Computed properties of MnPt2Co (I4/mmm)

This crystal was derived from MnFe2Co (I4/mmm) by replacing Fe by Pt.

Method
We optimised the atoms and lattice with plane-wave PBEsol in our DFT code, keeping the symmetry. We then ran r2SCAN (VASP) on the result. For comparison we relaxed it with the machine-learned potential SevenNet-l3i5.

Computing times, on virtual CPUs of a shared AMD EPYC server
Method | k-points | One run
PBEsol (our DFT code) | 14×14×14 | 80 s on 1 CPU
r2SCAN (VASP) | 14×14×14 | not given
r2SCAN-L (VASP) | 14×14×14 | not given
SevenNet-l3i5 | n/a | under 1 s on 1 CPU
PBEsol+DMFT (w2dynamics) | 18×18×18 | not given
One run is the wall time to compute the 4-atom cell from scratch, at fixed geometry with those k-points, plus any analysis of its bands, orbitals and charges, which differs between methods. DMFT's k-points and times are for primitive cells, which can have fewer atoms, and one run covers its bands and all the iterations of its loop.

The formation energy's elemental references include antiferromagnetic fcc Mn. Bulk MnPt2Co was computed with parallel spins. At its relaxed geometry under PBEsol, the lower of two antiparallel starts ends about 100 meV per magnetic atom lower, so the moment, gap and stability given are not the ground state's.

Structure
The crystal is tetragonal (I4/mmm). Its primitive cell in JSON:
{"lattice_angstrom": [[-1.8969, 1.8969, 3.7034], [1.8969, -1.8969, 3.7034], [1.8969, 1.8969, -3.7034]], "species": ["Mn", "Pt", "Pt", "Co"], "fractional": [[0.0, 0.0, 0.0], [0.75, 0.25, 0.5], [0.25, 0.75, 0.5], [0.5, 0.5, 0.0]]}

Properties
Method | Formation energy (eV/atom) | Spin moment per atom (μB) | Volume per atom (Å³) | Bulk modulus (GPa)
PBEsol | −0.167 | 1.32 | 13.33 | 202
SevenNet-l3i5 | −0.246 | n/a | 13.94 | 154
r2SCAN | n/a | 1.57 | n/a | n/a

It has no band gap in PBEsol, and the states at the Fermi level are mainly Co d, Mn d and Pt d. The hybrid HISS in our DFT code has no result, as it relaxes the crystal to another structure. The hybrid HSE06 in our DFT code has no result, as it relaxes the crystal to another structure. Dynamical mean-field theory (PBEsol+DMFT in w2dynamics; U = 7.3 eV and J = 0.88 eV on Co d; U = 6 eV and J = 0.76 eV on Mn d) describes the paramagnet at 600 K. Such results depend on U and J. The paramagnet is a bad metal, in which d electrons of Mn scatter too strongly to form quasiparticles, so it has no mass enhancement. It has unscreened d moments of up to 3.6 μB.

Stability
At 0 K, PBEsol finds no imaginary vibration at the zone centre, though SevenNet-l3i5 finds a vibration that is very soft or unstable.